Relaxed structures: AlN

In AlN, a fraction x of the N atoms was replaced by P. Every composition used one cell of 8 atoms with 4 of these sites, and the atoms and the lattice relaxed.

AlN (Fm-3m), relaxed in vdW-DF3-opt2 (Quantum ESPRESSO):
{"group": "Fm-3m", "cell": {"a": 4.062}, "sites": [["Al", "4a", 0, 0, 0], ["N", "4b", 0, 0, 0.5]]}

AlN (Fm-3m), relaxed in LAK (VASP):
{"group": "Fm-3m", "cell": {"a": 4.038}, "sites": [["Al", "4a", 0, 0, 0], ["N", "4b", 0, 0, 0.5]]}

Al4PN3 (Pm-3m), unstable to distortion according to a learned potential, relaxed in PBEsol (VASP):
{"group": "Pm-3m", "cell": {"a": 4.366}, "sites": [["Al", "1a", 0, 0, 0], ["Al", "3c", 0, 0.5, 0.5], ["N", "3d", 0, 0, 0.5], ["P", "1b", 0.5, 0.5, 0.5]]}

Al4PN3 (Pm-3m), unstable to distortion according to a learned potential, relaxed in vdW-DF3-opt2 (Quantum ESPRESSO):
{"group": "Pm-3m", "cell": {"a": 4.385}, "sites": [["Al", "1a", 0, 0, 0], ["Al", "3c", 0, 0.5, 0.5], ["N", "3d", 0, 0, 0.5], ["P", "1b", 0.5, 0.5, 0.5]]}

Al4PN3 (Pm-3m), unstable to distortion according to a learned potential, relaxed in LAK (VASP):
{"group": "Pm-3m", "cell": {"a": 4.361}, "sites": [["Al", "1a", 0, 0, 0], ["Al", "3c", 0, 0.5, 0.5], ["N", "3d", 0, 0, 0.5], ["P", "1b", 0.5, 0.5, 0.5]]}

Al2PN (P4/mmm), relaxed in r2SCAN (VASP):
{"group": "P4/mmm", "cell": {"a": 3.281, "c": 4.595}, "sites": [["Al", "1a", 0, 0, 0], ["Al", "1d", 0.5, 0.5, 0.5], ["N", "1c", 0.5, 0.5, 0], ["P", "1b", 0, 0, 0.5]]}

Al2PN (P4/mmm), relaxed in vdW-DF3-opt2 (Quantum ESPRESSO):
{"group": "P4/mmm", "cell": {"a": 3.302, "c": 4.626}, "sites": [["Al", "1a", 0, 0, 0], ["Al", "1d", 0.5, 0.5, 0.5], ["N", "1c", 0.5, 0.5, 0], ["P", "1b", 0, 0, 0.5]]}

Al2PN (P4/mmm), relaxed in LAK (VASP):
{"group": "P4/mmm", "cell": {"a": 3.285, "c": 4.602}, "sites": [["Al", "1a", 0, 0, 0], ["Al", "1d", 0.5, 0.5, 0.5], ["N", "1c", 0.5, 0.5, 0], ["P", "1b", 0, 0, 0.5]]}

Al4P3N (Pm-3m), unstable to distortion according to a learned potential, relaxed in PBEsol (VASP):
{"group": "Pm-3m", "cell": {"a": 4.85}, "sites": [["Al", "1b", 0.5, 0.5, 0.5], ["Al", "3d", 0, 0, 0.5], ["N", "1a", 0, 0, 0], ["P", "3c", 0, 0.5, 0.5]]}

Al4P3N (Pm-3m), unstable to distortion according to a learned potential, relaxed in vdW-DF3-opt2 (Quantum ESPRESSO):
{"group": "Pm-3m", "cell": {"a": 4.877}, "sites": [["Al", "1b", 0.5, 0.5, 0.5], ["Al", "3d", 0, 0, 0.5], ["N", "1a", 0, 0, 0], ["P", "3c", 0, 0.5, 0.5]]}

Al4P3N (Pm-3m), unstable to distortion according to a learned potential, relaxed in LAK (VASP):
{"group": "Pm-3m", "cell": {"a": 4.851}, "sites": [["Al", "1b", 0.5, 0.5, 0.5], ["Al", "3d", 0, 0, 0.5], ["N", "1a", 0, 0, 0], ["P", "3c", 0, 0.5, 0.5]]}

AlP (Fm-3m), relaxed in r2SCAN (VASP):
{"group": "Fm-3m", "cell": {"a": 5.04}, "sites": [["Al", "4a", 0, 0, 0], ["P", "4b", 0, 0, 0.5]]}

AlP (Fm-3m), relaxed in vdW-DF3-opt2 (Quantum ESPRESSO):
{"group": "Fm-3m", "cell": {"a": 5.065}, "sites": [["Al", "4a", 0, 0, 0], ["P", "4b", 0, 0, 0.5]]}

AlP (Fm-3m), relaxed in LAK (VASP):
{"group": "Fm-3m", "cell": {"a": 5.036}, "sites": [["Al", "4a", 0, 0, 0], ["P", "4b", 0, 0, 0.5]]}
